Relaxed structures: Ta2NbCo9

Hydrostatic pressure was applied to Ta2NbCo9. The atoms and the lattice relaxed at each pressure.

Ta2NbCo9 (P4/mmm), at 5 GPa, relaxed in PBE (VASP):
{"group": "P4/mmm", "cell": {"a": 3.608, "c": 10.825}, "sites": [["Co", "1c", 0.5, 0.5, 0], ["Co", "2e", 0, 0.5, 0.5], ["Co", "2h", 0.5, 0.5, 0.3333], ["Co", "4i", 0, 0.5, 0.1663], ["Nb", "1a", 0, 0, 0], ["Ta", "2g", 0, 0, 0.3333]]}

Ta2NbCo9 (P4/mmm), at 10 GPa, relaxed in PBE (VASP):
{"group": "P4/mmm", "cell": {"a": 3.587, "c": 10.759}, "sites": [["Co", "1c", 0.5, 0.5, 0], ["Co", "2e", 0, 0.5, 0.5], ["Co", "2h", 0.5, 0.5, 0.3333], ["Co", "4i", 0, 0.5, 0.1663], ["Nb", "1a", 0, 0, 0], ["Ta", "2g", 0, 0, 0.3332]]}

Ta2NbCo9 (P4/mmm), at 15 GPa, relaxed in PBE (VASP):
{"group": "P4/mmm", "cell": {"a": 3.567, "c": 10.699}, "sites": [["Co", "1c", 0.5, 0.5, 0], ["Co", "2e", 0, 0.5, 0.5], ["Co", "2h", 0.5, 0.5, 0.3333], ["Co", "4i", 0, 0.5, 0.1662], ["Nb", "1a", 0, 0, 0], ["Ta", "2g", 0, 0, 0.3332]]}
